TaSn2S4Se2 (P-3m1)

The starting structure is that of SnS2 (P-3m1), with 1/3 of the Sn replaced by Ta and 1/3 of the S replaced by Se in one ordered arrangement.

The geometry is from PBE+D3(BJ) (GPAW, 550 eV cutoff) under symmetry constraints.

Computing times, on virtual CPUs of a shared server
Method | k-points | One run
PBE+D3(BJ) (GPAW) | 11×11×2 | 2.6 min on 2 CPUs
SCAN (VASP) | 11×11×2 | not given
One run is the wall time to compute the 9-atom cell from scratch, at fixed geometry with those k-points, plus any analysis of its bands, orbitals and charges, which differs between methods.

The density of states is a broadened average over interpolated bands, and can be 20% or more from the value at the Fermi level itself. The formation energy's elemental references include the S8 molecule.

{"space_group": "P-3m1 (No. 164)", "abc_angstrom": [3.608, 3.608, 17.676], "angles": [90, 90, 120], "sites": [["S", "2d", 0.3333, 0.6667, 0.0805], ["S", "2d", 0.3333, 0.6667, 0.4196], ["Se", "2d", 0.6667, 0.3333, 0.2407], ["Sn", "2c", 0, 0, 0.3346], ["Ta", "1a", 0, 0, 0]]}

Property | PBE+D3(BJ)
Formation energy (eV/atom) | −0.627
Volume per atom (Å³) | 22.14
Density of states at E_F (states/eV per atom) | 0.25

It has no band gap in PBE+D3(BJ), and the states at the Fermi level are mainly Ta d.